Monoclinic CoNiB4O8 from first principles

CoNiB4O8 was built from NiB2O4 (C2/c) by replacing 50% of the Ni by Co in an ordered pattern.

Method
The geometry is from HSE06 (our DFT code, 420 eV cutoff) under symmetry constraints. Single-point runs followed with PBEsol+SOC (VASP) and PBEsol+U (VASP; U = 3.32 eV on Co d, U = 6.4 eV on Ni d).

Computing times, on virtual CPUs of a shared AMD EPYC server
Method | k-points | One run
HSE06 (our DFT code) | 3×3×4 | 3.3 min on 1 CPU
r2SCAN (our DFT code) | 5×5×6 | 2.9 min on 1 CPU
PBEsol+SOC (VASP) | 5×5×6 | not given
PBEsol+U (VASP) | 5×5×6 | not given
r2SCAN+rVV10 (our DFT code) | 5×5×6 | 1.8 min on 1 CPU
TASK (VASP) | 5×5×6 | not given
Hartree-Fock (our DFT code) | 3×3×4 | 5 min on 2 CPUs
PBEsol+DMFT (w2dynamics) | 8×8×8 | not given
One run is the wall time to compute the 14-atom cell from scratch, at fixed geometry with those k-points, plus any analysis of its bands, orbitals and charges, which differs between methods. Semilocal runs correct the energies, forces and stresses of HSE06 (our DFT code) and Hartree-Fock (our DFT code) for a coarse k-mesh, and a single run's time leaves them out. DMFT's k-points and times are for primitive cells, which can have fewer atoms, and one run covers its bands and all the iterations of its loop.

The HSE06 k-mesh is coarse, which can put its gap about 0.05 eV off. Bulk CoNiB4O8 was computed with parallel spins. At its relaxed geometry under PBEsol, the lower of two antiparallel starts ends within 15 meV per magnetic atom, so the true order is left open. A review of the runs doubts the band gap from Hartree-Fock (our DFT code), as the cell may not be fully relaxed.

Structure
Monoclinic, C2 (No. 5), with a = 9.309 Å, b = 5.549 Å, c = 4.423 Å, β = 107.9°
B 4c (0.187, 0.392, 0.625), 4c (0.186, 0.608, 0.126)
O 4c (0.139, 0.412, 0.285), 4c (0.362, 0.089, 0.216), 4c (0.146, 0.150, 0.730), 4c (0.145, 0.849, 0.232)
Co 2a (0, 0.158, 0)
Ni 2b (0, 0.842, 1/2)

Co has 6 O at 2.06 to 2.23 Å; Ni has 6 O at 2.05 to 2.22 Å; B has 4 O at 1.43 to 1.51 Å.

Properties
Method | Band gap (eV) | Formation energy (eV/atom) | Spin moment per atom (μB) | Volume per atom (Å³)
HSE06 | 4.37 | −2.229 | 0.36 | 7.76
PBEsol+SOC | 0.00 | n/a | 0.36 | n/a
PBEsol+U | 2.70 | n/a | 0.36 | n/a

Dynamical mean-field theory (PBEsol+DMFT in w2dynamics; U = 8.1 eV and J = 0.88 eV on Co d; U = 8.9 eV and J = 0.93 eV on Ni d; a static U of 8 eV on O p) describes the paramagnet at 600 K. Such results depend on U and J, and a gap is typically 0.6 eV off. The paramagnet is an insulator, whose states are 84% Co and Ni d just below the gap and 96% just above. It has a gap of about 5.2 eV and unscreened d moments of up to 2.9 μB.

Stability
At 0 K, HSE06 finds it unstable, with imaginary vibration at the zone centre (down to 670i cm⁻¹), though PBEsol in our DFT code finds no imaginary vibration at the zone centre.